Relaxed structures: CeCuOTe

Films of CeCuOTe with (100) faces were cut to different thicknesses. Each has the bulk's composition, and bare surfaces. The in-plane lattice was held at the bulk's, and all atoms relaxed.

The (100) surface of CeCuOTe (P4/nmm), 4.0 Å film, spin-polarized, relaxed in PBEsol:
8
Lattice="4.033 0 0 0 9.2124 0 0 0 15.0165" pbc="T T F"
Te 0 1.256 5.866
O 2.016 5.161 6.724
Cu 2.016 0.117 6.898
Ce 0 6.044 7.311
Ce 2.016 3.169 7.706
Cu 0 9.095 8.119
O 0 4.051 8.293
Te 2.016 7.956 9.151

The (100) surface of CeCuOTe (P4/nmm), 4.0 Å film, spin-polarized, relaxed in r2SCAN:
8
Lattice="4.12 0 0 0 9.4043 0 0 0 15.0165" pbc="T T F"
Te 0 1.297 5.894
O 2.06 5.236 6.698
Cu 2.06 0.206 6.941
Ce 0 6.127 7.287
Ce 2.06 3.277 7.73
Cu 0 9.198 8.075
O 0 4.168 8.318
Te 2.06 8.107 9.122

The (100) surface of CeCuOTe (P4/nmm), 6.0 Å film, spin-polarized, relaxed in PBEsol:
12
Lattice="4.033 0 0 0 9.2124 0 0 0 17.033" pbc="T T F"
Te 0 1.594 6.23
O 2.016 4.674 6.58
Ce 0 5.553 6.649
Cu 2.016 0.346 7.111
Cu 0 0.38 8.516
Ce 2.016 3.189 8.516
O 0 4.387 8.516
Te 2.016 7.417 8.516
Cu 2.016 0.346 9.922
Ce 0 5.553 10.384
O 2.016 4.674 10.453
Te 0 1.594 10.803

The (100) surface of CeCuOTe (P4/nmm), 6.0 Å film, spin-polarized, relaxed in r2SCAN:
12
Lattice="4.12 0 0 0 9.4043 0 0 0 17.033" pbc="T T F"
Te 0 1.591 6.219
O 2.06 4.76 6.574
Ce 0 5.636 6.601
Cu 2.06 0.387 7.127
Cu 0 0.386 8.516
Ce 2.06 3.292 8.516
O 0 4.509 8.516
Te 2.06 7.6 8.516
Cu 2.06 0.387 9.906
Ce 0 5.636 10.432
O 2.06 4.76 10.459
Te 0 1.591 10.814

The (100) surface of CeCuOTe (P4/nmm), 8.1 Å film, spin-polarized, relaxed in PBEsol:
16
Lattice="4.033 0 0 0 9.2124 0 0 0 19.0495" pbc="T T F"
Te 0 1.663 6.437
O 2.016 4.622 6.558
Ce 0 5.488 6.621
Cu 2.016 0.472 7.3
Te 2.016 7.413 8.338
Ce 2.016 3.303 8.545
O 0 4.525 8.555
Cu 0 0.132 8.721
Cu 2.016 9.08 10.328
O 2.016 4.688 10.494
Ce 0 5.909 10.505
Te 0 1.8 10.711
Cu 0 8.74 11.75
Ce 2.016 3.725 12.428
O 0 4.59 12.492
Te 2.016 7.55 12.613
